Relaxed structures: LaZrAs

One point defect at a time was put into LaZrAs: As vacancy; Zr vacancy; La-on-Zr antisite. The perfect cell has 24 atoms. Its lattice was held, and the atoms relaxed.

LaZrAs (P4/nmm), relaxed in PBEsol (GPAW):
{"group": "P4/nmm", "origin": 2, "cell": {"a": 4.178, "c": 8.215}, "sites": [["As", "2c", 0.25, 0.25, 0.7628], ["La", "2c", 0.25, 0.25, 0.3564], ["Zr", "2a", 0.25, 0.75, 0]]}

A neutral As vacancy in LaZrAs (P4/nmm), 24-atom cell, relaxed in r2SCAN (VASP):
{"group": "I4mm", "cell": {"a": 8.476, "c": 16.632}, "sites": [["As", "2a", 0, 0, 0.8805], ["As", "4b", 0, 0.5, 0.3808], ["As", "8c", 0.2494, 0.2494, 0.619], ["La", "2a", 0, 0, 0.1742], ["La", "2a", 0, 0, 0.6773], ["La", "4b", 0, 0.5, 0.1788], ["La", "8c", 0.2492, 0.2492, 0.8227], ["Zr", "8d", 0, 0.2502, 0.4999], ["Zr", "8d", 0, 0.2505, 0.0002]]}

A neutral As vacancy in LaZrAs (P4/nmm), 24-atom cell, relaxed in PBEsol (GPAW):
{"group": "I4mm", "cell": {"a": 8.357, "c": 16.43}, "sites": [["As", "2a", 0, 0, 0.8806], ["As", "4b", 0, 0.5, 0.3812], ["As", "8c", 0.2491, 0.2491, 0.6186], ["La", "2a", 0, 0, 0.1741], ["La", "2a", 0, 0, 0.6783], ["La", "4b", 0, 0.5, 0.1789], ["La", "8c", 0.2499, 0.2499, 0.3229], ["Zr", "8d", 0, 0.2494, 0.4997], ["Zr", "8d", 0, 0.2506, 0.0002]]}

A neutral Zr vacancy in LaZrAs (P4/nmm), 24-atom cell, relaxed in r2SCAN (VASP):
{"group": "I-4m2", "cell": {"a": 8.476, "c": 16.632}, "sites": [["As", "8i", 0, 0.2514, 0.1119], ["As", "8i", 0, 0.2597, 0.6273], ["La", "8i", 0, 0.2433, 0.8234], ["La", "8i", 0, 0.2476, 0.3258], ["Zr", "2a", 0, 0, 0], ["Zr", "4f", 0, 0.5, 0.5048], ["Zr", "8g", 0.2293, 0.2293, 0.5]]}

A neutral Zr vacancy in LaZrAs (P4/nmm), 24-atom cell, relaxed in PBEsol (GPAW):
{"group": "I-4m2", "cell": {"a": 8.357, "c": 16.43}, "sites": [["As", "8i", 0, 0.2517, 0.109], ["As", "8i", 0, 0.2594, 0.6284], ["La", "8i", 0, 0.2425, 0.8231], ["La", "8i", 0, 0.2503, 0.3253], ["Zr", "2a", 0, 0, 0], ["Zr", "4f", 0, 0.5, 0.5065], ["Zr", "8g", 0.2244, 0.2244, 0.5]]}

A neutral La-on-Zr antisite in LaZrAs (P4/nmm), 24-atom cell, relaxed in r2SCAN (VASP):
{"group": "I-4m2", "cell": {"a": 8.476, "c": 16.632}, "sites": [["As", "8i", 0, 0.2496, 0.6199], ["As", "8i", 0, 0.2644, 0.1238], ["La", "2a", 0, 0, 0], ["La", "8i", 0, 0.2463, 0.32], ["La", "8i", 0, 0.2531, 0.8226], ["Zr", "2b", 0, 0, 0.5], ["Zr", "4f", 0, 0.5, 0.5002], ["Zr", "8g", 0.2448, 0.2448, 0.5]]}

A neutral La-on-Zr antisite in LaZrAs (P4/nmm), 24-atom cell, relaxed in PBEsol (GPAW):
{"group": "I-4m2", "cell": {"a": 8.357, "c": 16.43}, "sites": [["As", "8i", 0, 0.2499, 0.6194], ["As", "8i", 0, 0.2653, 0.1231], ["La", "2a", 0, 0, 0], ["La", "8i", 0, 0.2459, 0.3192], ["La", "8i", 0, 0.2521, 0.8223], ["Zr", "2b", 0, 0, 0.5], ["Zr", "4f", 0, 0.5, 0.5004], ["Zr", "8g", 0.2458, 0.2458, 0.5]]}
